Monoclinic CuCrV3O10 from first principles

The starting structure is that of V4HgO10 (C2/m), with the V on one of its sites replaced by Cr, and Hg replaced by Cu.

Method
VASP relaxed the atoms and the lattice in PBE+U, with PBE PAW potentials (O, V_pv, Cr_pv, Cu), a 520 eV cutoff, Gaussian smearing of 0.05 eV, U = 3.25 eV on V d, U = 3.7 eV on Cr d and 6×2×6 k-points along the computed cell's own vectors. r2SCAN was run once at that geometry, with no U, from the same starting spins. Its potential for Cr has the 3p shell in the core. The spins are collinear and spin–orbit coupling is left out, so no moment has an orbital part. An atom's moment is the part within a sphere round it, so the atoms' moments needn't add up to the cell's. In a test, such moments on V to Ni lay typically 0.2 to 0.4 μB from measured ordered moments. In a test, a search of spin orders like the one below ended with antiparallel spins for three in four known antiferromagnets, and with parallel ones for seven in eight ferromagnets.

Computing times, on virtual CPUs of a shared server
Method | k-points | Work | Runs | Total CPU time
PBE+U (VASP) | 6×2×6 | 1 cell of 30 atoms, relaxed | 5 | 9.9 h
r2SCAN (VASP) | 6×2×6 | 1 cell of 30 atoms, fixed geometry | 1 | 17 h
A total includes any relaxation, mostly from another method's geometry, and further runs for band edges, spin states, other properties or references, whose cells and meshes can differ.

A machine-learned potential finds that the relaxed structure, once disturbed, distorts and gains about 19 meV per atom or more. The atoms moved far, or the cell changed much in shape, as it relaxed. So its bonds may not be those of the starting structure. The PBE+U formation energy is against the pure elements, each relaxed by the same method but with no U on V or Cr. It includes the fitted corrections of Wang et al. (2021) that the Materials Project uses: −0.687 eV for each O, −1.700 eV for each V and −1.999 eV for each Cr. In a test on known compounds, such values lay typically 0.05 eV per atom from measured enthalpies, and over 0.18 in one case of ten. It doesn't show whether the crystal is stable against other compounds.

Results
Property | Method and value
Net spin moment of the 30-atom cell | PBE+U gives 4.00 μB, r2SCAN gives 4.00 μB
Formation energy | PBE+U gives −2.035 eV/atom
Volume | PBE+U gives 12.42 Å³ per atom

In PBE+U the state given has parallel spins, and a gap at the computed k-points. Its spins started with sizes of 3 μB on V, 4 μB on Cr and 1 μB on Cu. The crystal was first relaxed from a start with parallel spins, and one other pattern of signs was then tried at that geometry. The first state is the one given. The other had antiparallel spins that cancel, and lay 53 meV per atom of Cr above it. An order that wasn't tried may lie lower. The relaxation kept the symmetry of the atoms and their starting spins. Any distortions of under 0.02 Å were then averaged out.

Structure
The crystal is monoclinic, C2/m (No. 12), with a = 20.541 Å, b = 3.629 Å, c = 10.038 Å, β = 95.4°. These and the sites are of the conventional cell, and the computed one has 30 atoms.

Element | Site | Position | Spin moment in PBE+U (μB) | Spin moment in r2SCAN (μB)
O | 4i | 0.1666, 0, 0.6151 | 0.00 | 0.00
O | 4i | 0.2193, 0, 0.2879 | 0.00 | 0.00
O | 4i | 0.3147, 0, 0.5815 | 0.00 | 0.00
O | 4i | 0.6500, 0, 0.1173 | −0.02 | −0.02
O | 4i | 0.5160, 0, 0.1212 | −0.25 | −0.22
O | 4i | 0.9157, 0, 0.0558 | −0.06 | −0.02
O | 4i | 0.3802, 0, 0.1947 | −0.02 | −0.02
O | 4i | 0.0833, 0, 0.3777 | −0.01 | −0.01
O | 4i | 0.7832, 0, 0.1342 | 0.00 | 0.00
O | 4i | 0.0416, 0, 0.6724 | −0.01 | −0.01
V | 4i | 0.1626, 0, 0.4388 | 0.02 | 0.03
V | 4i | 0.7188, 0, 0.2230 | 0.04 | 0.05
V | 4i | 0.1148, 0, 0.7657 | 0.06 | 0.07
Cr | 4i | 0.4298, 0, 0.0105 | 2.46 | 2.31
Cu | 4i | 0.5244, 0, 0.3143 | −0.22 | −0.20